Relaxed structures: Mg3Zn2STe4

In Mg3Zn2STe4, a fraction x of the Zn atoms was replaced by Hg. Every composition used one cell of 20 atoms with 4 of these sites, and the atoms and the lattice relaxed.

Mg3Zn2STe4 (Cm), relaxed in PBEsol:
{"group": "Cm", "cell": {"a": 7.482, "b": 4.333, "c": 18.086, "beta": 97.84}, "sites": [["Mg", "2a", 0.0089, 0, 0.0259], ["Mg", "2a", 0.1033, 0.5, 0.8095], ["Mg", "2a", 0.1979, 0, 0.5931], ["S", "2a", 0.0539, 0, 0.1619], ["Te", "2a", 0.1545, 0.5, 0.9637], ["Te", "2a", 0.2491, 0, 0.7474], ["Te", "2a", 0.3439, 0.5, 0.5317], ["Te", "2a", 0.4462, 0, 0.3385], ["Zn", "2a", 0.2954, 0.5, 0.3857], ["Zn", "2a", 0.3969, 0, 0.1926]]}

Mg3Zn2STe4 (Cm), relaxed in r2SCAN:
{"group": "Cm", "cell": {"a": 7.544, "b": 4.365, "c": 18.133, "beta": 97.92}, "sites": [["Mg", "2a", 0.302, 0.5, 0.4065], ["Mg", "2a", 0.3968, 0, 0.191], ["Mg", "2a", 0.4916, 0.5, 0.9755], ["S", "2a", 0.4466, 0.5, 0.8398], ["Te", "2a", 0.0538, 0.5, 0.6612], ["Te", "2a", 0.1555, 0, 0.4666], ["Te", "2a", 0.2506, 0.5, 0.2519], ["Te", "2a", 0.3455, 0, 0.0365], ["Zn", "2a", 0.1032, 0.5, 0.8074], ["Zn", "2a", 0.2044, 0, 0.6134]]}

Mg3Zn2STe4 (Cm), relaxed in HSE06:
{"group": "Cm", "cell": {"a": 7.565, "b": 4.362, "c": 18.187, "beta": 98.0}, "sites": [["Mg", "2a", 0.0078, 0, 0.0238], ["Mg", "2a", 0.1029, 0.5, 0.8089], ["Mg", "2a", 0.198, 0, 0.5942], ["S", "2a", 0.0531, 0, 0.1592], ["Te", "2a", 0.1543, 0.5, 0.9631], ["Te", "2a", 0.2495, 0, 0.7484], ["Te", "2a", 0.3448, 0.5, 0.5343], ["Te", "2a", 0.4461, 0, 0.3387], ["Zn", "2a", 0.2956, 0.5, 0.3872], ["Zn", "2a", 0.3979, 0, 0.1921]]}

Mg6Zn3HgS2Te8 (Cm), relaxed in r2SCAN:
{"group": "Cm", "cell": {"a": 36.128, "b": 4.398, "c": 7.624, "beta": 93.96}, "sites": [["Hg", "2a", 0.4035, 0.5, 0.3045], ["Mg", "2a", 0.0948, 0.5, 0.1989], ["Mg", "2a", 0.0973, 0, 0.6989], ["Mg", "2a", 0.2026, 0.5, 0.9007], ["Mg", "2a", 0.2029, 0, 0.4007], ["Mg", "2a", 0.4883, 0.5, 0.992], ["Mg", "2a", 0.4907, 0, 0.5026], ["S", "2a", 0.4208, 0.5, 0.9522], ["S", "2a", 0.4234, 0, 0.4973], ["Te", "2a", 0.0174, 0.5, 0.1725], ["Te", "2a", 0.0207, 0, 0.6754], ["Te", "2a", 0.1256, 0, 0.373], ["Te", "2a", 0.1258, 0.5, 0.8779], ["Te", "2a", 0.2318, 0, 0.0761], ["Te", "2a", 0.2322, 0.5, 0.578], ["Te", "2a", 0.3262, 0.5, 0.2745], ["Te", "2a", 0.3306, 0, 0.7757], ["Zn", "2a", 0.305, 0, 0.0949], ["Zn", "2a", 0.3056, 0.5, 0.6064], ["Zn", "2a", 0.4047, 0, 0.7976]]}

Mg3ZnHgSTe4 (Cm), unstable to distortion according to a learned potential, relaxed in r2SCAN:
{"group": "Cm", "cell": {"a": 36.277, "b": 4.43, "c": 7.711, "beta": 93.83}, "sites": [["Hg", "2a", 0.3039, 0.5, 0.6062], ["Hg", "2a", 0.4041, 0.5, 0.3156], ["Mg", "2a", 0.0939, 0.5, 0.1965], ["Mg", "2a", 0.0977, 0, 0.6982], ["Mg", "2a", 0.2007, 0, 0.3913], ["Mg", "2a", 0.202, 0.5, 0.9036], ["Mg", "2a", 0.4892, 0.5, 0.9914], ["Mg", "2a", 0.4916, 0, 0.503], ["S", "2a", 0.4224, 0.5, 0.9523], ["S", "2a", 0.4243, 0, 0.5004], ["Te", "2a", 0.017, 0.5, 0.1725], ["Te", "2a", 0.0211, 0, 0.675], ["Te", "2a", 0.1238, 0, 0.3695], ["Te", "2a", 0.1252, 0.5, 0.8783], ["Te", "2a", 0.2263, 0.5, 0.5734], ["Te", "2a", 0.2323, 0, 0.074], ["Te", "2a", 0.3275, 0.5, 0.2618], ["Te", "2a", 0.3339, 0, 0.7898], ["Zn", "2a", 0.3055, 0, 0.094], ["Zn", "2a", 0.4075, 0, 0.8031]]}

Mg3ZnHgSTe4 (Cm), unstable to distortion according to a learned potential, relaxed in HSE06:
{"group": "Cm", "cell": {"a": 36.378, "b": 4.426, "c": 7.705, "beta": 93.83}, "sites": [["Hg", "2a", 0.3038, 0.5, 0.6057], ["Hg", "2a", 0.4043, 0.5, 0.3118], ["Mg", "2a", 0.0943, 0.5, 0.1974], ["Mg", "2a", 0.0974, 0, 0.6987], ["Mg", "2a", 0.2006, 0, 0.3931], ["Mg", "2a", 0.2016, 0.5, 0.9041], ["Mg", "2a", 0.4896, 0.5, 0.9919], ["Mg", "2a", 0.4915, 0, 0.5016], ["S", "2a", 0.4228, 0.5, 0.9552], ["S", "2a", 0.4243, 0, 0.4957], ["Te", "2a", 0.0176, 0.5, 0.1723], ["Te", "2a", 0.021, 0, 0.6744], ["Te", "2a", 0.1239, 0, 0.3709], ["Te", "2a", 0.1251, 0.5, 0.8783], ["Te", "2a", 0.2266, 0.5, 0.5748], ["Te", "2a", 0.2318, 0, 0.075], ["Te", "2a", 0.3279, 0.5, 0.2634], ["Te", "2a", 0.3335, 0, 0.7887], ["Zn", "2a", 0.3052, 0, 0.095], ["Zn", "2a", 0.4073, 0, 0.802]]}

Mg3Hg2STe4 (Cm), relaxed in PBEsol:
{"group": "Cm", "cell": {"a": 7.752, "b": 4.494, "c": 18.384, "beta": 97.93}, "sites": [["Hg", "2a", 0.107, 0.5, 0.8179], ["Hg", "2a", 0.201, 0, 0.6056], ["Mg", "2a", 0.2992, 0.5, 0.3987], ["Mg", "2a", 0.397, 0, 0.1916], ["Mg", "2a", 0.4949, 0.5, 0.9849], ["S", "2a", 0.451, 0.5, 0.8512], ["Te", "2a", 0.0539, 0.5, 0.6628], ["Te", "2a", 0.1505, 0, 0.4518], ["Te", "2a", 0.2488, 0.5, 0.2462], ["Te", "2a", 0.3466, 0, 0.0393]]}

Mg3Hg2STe4 (Cm), relaxed in HSE06:
{"group": "Cm", "cell": {"a": 7.818, "b": 4.508, "c": 18.49, "beta": 98.15}, "sites": [["Hg", "2a", 0.1046, 0.5, 0.8155], ["Hg", "2a", 0.2017, 0, 0.6049], ["Mg", "2a", 0.2995, 0.5, 0.3986], ["Mg", "2a", 0.3976, 0, 0.1923], ["Mg", "2a", 0.4957, 0.5, 0.9863], ["S", "2a", 0.451, 0.5, 0.8532], ["Te", "2a", 0.0538, 0.5, 0.6617], ["Te", "2a", 0.1502, 0, 0.4511], ["Te", "2a", 0.2489, 0.5, 0.2463], ["Te", "2a", 0.3469, 0, 0.0402]]}
